Relaxed structures: RbBiO2

In RbBiO2, every O atom was replaced by S or Se. Each began in the structure of RbBiO2, and the atoms and the lattice relaxed within its symmetry.

RbBiO2 (R-3m), unstable to distortion according to a learned potential, relaxed in SCAN (VASP):
{"group": "R-3m", "cell": {"a": 3.626, "c": 19.519}, "sites": [["Bi", "3b", 0, 0, 0.5], ["O", "6c", 0, 0, 0.231], ["Rb", "3a", 0, 0, 0]]}

RbBiS2 (R-3m), relaxed in PBE (Quantum ESPRESSO):
{"group": "R-3m", "cell": {"a": 4.195, "c": 23.221}, "sites": [["Bi", "3b", 0, 0, 0.5], ["Rb", "3a", 0, 0, 0], ["S", "6c", 0, 0, 0.2339]]}

RbBiS2 (R-3m), relaxed in SCAN (VASP):
{"group": "R-3m", "cell": {"a": 4.153, "c": 23.077}, "sites": [["Bi", "3b", 0, 0, 0.5], ["Rb", "3a", 0, 0, 0], ["S", "6c", 0, 0, 0.234]]}

RbBiSe2 (R-3m), relaxed in SCAN (VASP):
{"group": "R-3m", "cell": {"a": 4.31, "c": 23.972}, "sites": [["Bi", "3b", 0, 0, 0.5], ["Rb", "3a", 0, 0, 0], ["Se", "6c", 0, 0, 0.2348]]}
